Relaxed structures: GaAl2P2As

Films of GaAl2P2As with (010) faces were cut to different thicknesses. Each has the bulk's composition, and bare surfaces. Indices refer to the conventional cell of the ordered crystal (Imm2). On the tetragonal axes of the simpler crystal in which Al and Ga aren't told apart, (010) is of the type {100}. The in-plane lattice was held at the bulk's, and all atoms relaxed.

GaAl2P2As (Imm2), relaxed in r2SCAN+D3(BJ):
{"group": "Imm2", "cell": {"a": 3.902, "b": 3.903, "c": 16.511}, "sites": [["Al", "2a", 0, 0, 0.0003], ["Al", "2a", 0, 0, 0.337], ["As", "2b", 0, 0.5, 0.7499], ["Ga", "2a", 0, 0, 0.6628], ["P", "2b", 0, 0.5, 0.0814], ["P", "2b", 0, 0.5, 0.4186]]}

The (010) surface of GaAl2P2As (Imm2), 3.9 Å film, relaxed in r2SCAN:
12
Lattice="16.5844 0 0 0 3.9194 0 0 0 14.9575" pbc="T T F"
As 3.576 0 5.786
P 9.819 0 6.117
Al 8.722 1.96 6.711
Ga 5.67 0 6.924
Al 2.875 1.96 7
P 14.946 0 7.28
P 6.654 1.96 7.677
Al 11.167 0 7.958
Ga 13.962 1.96 8.034
Al 0.43 0 8.246
P 1.526 1.96 8.84
As 11.868 1.96 9.172

The (010) surface of GaAl2P2As (Imm2), 3.9 Å film, relaxed in PBEsol:
12
Lattice="16.5507 0 0 0 3.9143 0 0 0 14.9575" pbc="T T F"
P 9.735 0 5.935
As 3.552 0 5.977
Al 8.695 1.957 6.665
Ga 5.686 0 7.056
P 14.974 0 7.164
Al 2.873 1.957 7.223
Al 11.149 0 7.735
P 6.699 1.957 7.794
Ga 13.961 1.957 7.902
Al 0.42 0 8.292
P 1.459 1.957 9.023
As 11.827 1.957 8.98

The (010) surface of GaAl2P2As (Imm2), 3.9 Å film, relaxed in r2SCAN+D3(BJ):
12
Lattice="16.5106 0 0 0 3.9025 0 0 0 14.9575" pbc="T T F"
As 3.577 0 5.771
P 9.771 0 6.137
Al 8.676 1.951 6.75
Ga 5.644 0 6.957
Al 2.863 1.951 6.982
P 14.874 0 7.221
P 6.619 1.951 7.736
Al 11.119 0 7.975
Ga 13.899 1.951 8
Al 0.42 0 8.208
P 1.516 1.951 8.82
As 11.832 1.951 9.187

The (010) surface of GaAl2P2As (Imm2), 5.9 Å film, relaxed in r2SCAN:
18
Lattice="16.5844 0 0 0 3.9194 0 0 0 16.915" pbc="T T F"
As 4.172 0 6.217
P 9.591 0 6.352
P 15.264 0 6.352
Al 2.94 1.96 6.838
Al 8.454 1.96 6.871
Ga 14.103 1.96 6.862
Ga 5.312 0 8.457
Al 10.749 0 8.457
Al 16.421 0 8.457
P 1.222 1.96 8.457
P 6.706 1.96 8.457
As 12.24 1.96 8.457
Al 8.454 1.96 10.044
Al 2.94 1.96 10.077
Ga 14.103 1.96 10.053
P 9.591 0 10.563
P 15.264 0 10.563
As 4.172 0 10.698

The (010) surface of GaAl2P2As (Imm2), 5.9 Å film, relaxed in PBEsol:
18
Lattice="16.5507 0 0 0 3.9143 0 0 0 16.915" pbc="T T F"
As 4.18 0 6.207
P 9.584 0 6.335
P 15.24 0 6.34
Al 2.941 1.957 6.858
Al 8.443 1.957 6.892
Ga 14.081 1.957 6.878
Ga 5.281 0 8.457
Al 10.702 0 8.457
Al 16.366 0 8.457
P 1.202 1.957 8.457
P 6.675 1.957 8.457
As 12.203 1.957 8.457
Al 8.443 1.957 10.023
Ga 14.081 1.957 10.037
Al 2.941 1.957 10.057
P 9.584 0 10.58
P 15.24 0 10.575
As 4.18 0 10.708

The (010) surface of GaAl2P2As (Imm2), 5.9 Å film, relaxed in r2SCAN+D3(BJ):
18
Lattice="16.5106 0 0 0 3.9025 0 0 0 16.915" pbc="T T F"
As 4.159 0 6.213
P 9.553 0 6.349
P 15.202 0 6.349
Al 2.925 1.951 6.835
Al 8.412 1.951 6.869
Ga 14.039 1.951 6.86
Ga 5.282 0 8.457
Al 10.696 0 8.457
Al 16.345 0 8.457
P 1.217 1.951 8.457
P 6.673 1.951 8.457
As 12.186 1.951 8.457
Al 8.412 1.951 10.046
Al 2.925 1.951 10.08
Ga 14.039 1.951 10.055
P 9.553 0 10.566
P 15.202 0 10.566
As 4.159 0 10.702

The (010) surface of GaAl2P2As (Imm2), 7.8 Å film, relaxed in r2SCAN:
24
Lattice="16.5844 0 0 0 3.9194 0 0 0 18.8725" pbc="T T F"
As 4.158 0 6.265
P 9.548 0 6.284
P 15.329 0 6.339
Al 8.483 1.96 6.94
Ga 14.198 1.96 6.906
Al 2.992 1.96 7.021
Al 10.851 0 8.244
Ga 5.412 0 8.388
Al 16.487 0 8.396
As 12.307 1.96 8.396
P 6.774 1.96 8.523
P 1.259 1.96 8.584
P 9.552 0 10.289
P 15.067 0 10.35
As 4.015 0 10.476
Al 8.195 1.96 10.476
Ga 13.704 1.96 10.485
Al 2.559 1.96 10.628
Al 0.19 0 11.933
Al 11.285 0 11.851
Ga 5.906 0 11.966
P 7.037 1.96 12.533
P 1.256 1.96 12.589
As 12.45 1.96 12.607

The (010) surface of GaAl2P2As (Imm2), 7.8 Å film, relaxed in PBEsol:
24
Lattice="16.5507 0 0 0 3.9143 0 0 0 18.8725" pbc="T T F"
As 4.148 0 6.253
P 9.541 0 6.259
P 15.311 0 6.333
Ga 14.184 1.957 6.933
Al 8.485 1.957 6.969
Al 2.992 1.957 7.061
Al 10.82 0 8.234
Ga 5.39 0 8.378
Al 16.44 0 8.406
As 12.28 1.957 8.408
P 6.747 1.957 8.523
P 1.242 1.957 8.608
P 9.518 0 10.265
P 15.022 0 10.35
As 4.004 0 10.464
Al 8.165 1.957 10.467
Ga 13.666 1.957 10.495
Al 2.545 1.957 10.639
Al 11.267 0 11.812
Al 0.209 0 11.904
Ga 5.909 0 11.939
P 7.035 1.957 12.539
P 1.266 1.957 12.614
As 12.423 1.957 12.619

The (010) surface of GaAl2P2As (Imm2), 7.8 Å film, relaxed in r2SCAN+D3(BJ):
24
Lattice="16.5106 0 0 0 3.9025 0 0 0 18.8725" pbc="T T F"
As 4.146 0 6.265
P 9.503 0 6.278
P 15.271 0 6.334
Al 8.438 1.951 6.942
Ga 14.138 1.951 6.905
Al 2.98 1.951 7.025
Al 10.798 0 8.238
Ga 5.382 0 8.393
Al 16.413 0 8.395
As 12.252 1.951 8.394
P 6.741 1.951 8.532
P 1.256 1.951 8.591
P 9.512 0 10.281
P 14.997 0 10.341
As 3.997 0 10.478
Al 8.158 1.951 10.477
Ga 13.638 1.951 10.479
Al 2.543 1.951 10.634
Al 11.235 0 11.847
Al 0.182 0 11.93
Ga 5.882 0 11.967
P 7.015 1.951 12.538
P 1.247 1.951 12.595
As 12.402 1.951 12.607

The (010) surface of GaAl2P2As (Imm2), 9.8 Å film, relaxed in r2SCAN:
30
Lattice="16.5844 0 0 0 3.9194 0 0 0 20.83" pbc="T T F"
As 4.204 0 6.212
P 9.653 0 6.363
P 15.294 0 6.359
Al 3.024 1.96 6.933
Ga 14.171 1.96 6.917
Al 8.562 1.96 6.95
Ga 5.44 0 8.356
Al 10.861 0 8.395
Al 16.486 0 8.404
As 12.315 1.96 8.447
P 1.257 1.96 8.464
P 6.794 1.96 8.463
As 4.072 0 10.415
P 9.552 0 10.415
P 15.175 0 10.415
Al 2.612 1.96 10.415
Al 8.166 1.96 10.415
Ga 13.798 1.96 10.415
Al 10.861 0 12.435
Al 16.486 0 12.426
P 1.257 1.96 12.366
P 6.794 1.96 12.367
As 12.315 1.96 12.383
Ga 5.44 0 12.474
Al 3.024 1.96 13.897
Al 8.562 1.96 13.88
Ga 14.171 1.96 13.913
P 9.653 0 14.467
P 15.294 0 14.471
As 4.204 0 14.618

The (010) surface of GaAl2P2As (Imm2), 9.8 Å film, relaxed in PBEsol:
30
Lattice="16.5507 0 0 0 3.9143 0 0 0 20.83" pbc="T T F"
As 4.211 0 6.204
P 9.648 0 6.351
P 15.271 0 6.351
Ga 14.152 1.957 6.938
Al 3.036 1.957 6.968
Al 8.562 1.957 6.985
Ga 5.421 0 8.356
Al 10.827 0 8.399
Al 16.44 0 8.407
P 1.242 1.957 8.467
P 6.769 1.957 8.468
As 12.284 1.957 8.452
As 4.061 0 10.415
P 9.524 0 10.415
P 15.137 0 10.415
Al 2.595 1.957 10.415
Al 8.141 1.957 10.415
Ga 13.768 1.957 10.415
Al 10.827 0 12.431
Al 16.44 0 12.423
P 1.242 1.957 12.363
P 6.769 1.957 12.362
As 12.284 1.957 12.378
Ga 5.421 0 12.474
Al 8.562 1.957 13.845
Al 3.036 1.957 13.862
Ga 14.152 1.957 13.892
P 9.648 0 14.479
P 15.271 0 14.479
As 4.211 0 14.626

The (010) surface of GaAl2P2As (Imm2), 9.8 Å film, relaxed in r2SCAN+D3(BJ):
30
Lattice="16.5106 0 0 0 3.9025 0 0 0 20.83" pbc="T T F"
As 4.192 0 6.214
P 9.615 0 6.363
P 15.231 0 6.36
Al 3.011 1.951 6.937
Ga 14.106 1.951 6.921
Al 8.522 1.951 6.954
Ga 5.413 0 8.361
Al 10.809 0 8.399
Al 16.41 0 8.408
P 1.252 1.951 8.469
P 6.763 1.951 8.469
As 12.26 1.951 8.454
As 4.053 0 10.415
P 9.508 0 10.415
P 15.107 0 10.415
Al 2.599 1.951 10.415
Al 8.127 1.951 10.415
Ga 13.736 1.951 10.415
Al 10.809 0 12.431
Al 16.41 0 12.422
P 1.252 1.951 12.361
P 6.763 1.951 12.361
As 12.26 1.951 12.376
Ga 5.413 0 12.469
Al 3.011 1.951 13.893
Al 8.522 1.951 13.876
Ga 14.106 1.951 13.909
P 9.615 0 14.467
P 15.231 0 14.47
As 4.192 0 14.616
